Computed properties of MgZn3SeTe3 (Cm)

The starting structure is that of ZnTe (P6_3mc), with 1/4 of the Te replaced by Se and 1/4 of the Zn replaced by Mg in one ordered arrangement.

Method
The geometry is from HSE06 (our DFT code, 420 eV cutoff) under symmetry constraints. Values from r2SCAN (our DFT code) and the machine-learned potential PET-OMAD-S follow a separate relaxation.

Computing times, on virtual CPUs of a shared AMD EPYC server
Method | k-points | One run
HSE06 (our DFT code) | 6×4×6 | 71 s on 6 CPUs
HSE06 (VASP) | 4×2×4 | not given
r2SCAN (our DFT code) | 6×4×6 | 2.1 min on 1 CPU
r2SCAN+D3(BJ) (our DFT code) | 6×4×6 | 74 s on 2 CPUs
HISS (our DFT code) | 4×2×4 | 72 s on 2 CPUs
PET-OMAD-S | n/a | under 1 s on 1 CPU
One run is the wall time to compute the 8-atom cell from scratch, at fixed geometry with those k-points, plus any analysis of its bands, orbitals and charges, which differs between methods. Semilocal runs correct the energies, forces and stresses of HSE06 (VASP) and HISS (our DFT code) for a coarse k-mesh, and a single run's time leaves them out.

Spin-orbit coupling is left out of the properties listed below, though the crystal holds Te.

Structure
data_MgZn3SeTe3
_symmetry_space_group_name_H-M 'Cm'
_symmetry_Int_Tables_number 8
_cell_length_a 15.986
_cell_length_b 4.311
_cell_length_c 7.482
_cell_angle_alpha 90
_cell_angle_beta 117.58
_cell_angle_gamma 90
loop_
_atom_site_label
_atom_site_fract_x
_atom_site_fract_y
_atom_site_fract_z
Mg1 0.9981 0 0.6465
Zn1 0.4945 0 0.1687
Zn2 0.2475 0 0.5832
Zn3 0.7607 0 0.0973
Se1 0.9376 0 0.2612
Te1 0.6842 0 0.3517
Te2 0.4333 0 0.7735
Te3 0.1942 0 0.8678

Properties
Property | Method and value
Band gap (eV) | HSE06 gives 1.91, r2SCAN gives 1.52
Formation energy (eV/atom) | HSE06 gives −0.765, r2SCAN gives −0.732, PET-OMAD-S gives −0.555
Volume per atom (Å³) | HSE06 gives 28.57, r2SCAN gives 28.23, PET-OMAD-S gives 27.73
Bulk modulus (GPa) | PET-OMAD-S gives 47

In HSE06 the gap is direct; the valence edge is mainly Te p; the conduction edge is mainly Zn s and Te s. Local-orbital LDA in the program GPAW disagrees on the band gap, giving 0.84 eV. PBEsol in our DFT code disagrees on the band gap, giving 0.99 eV.

Stability
At 0 K, PBEsol in our DFT code finds no imaginary vibration at the zone centre.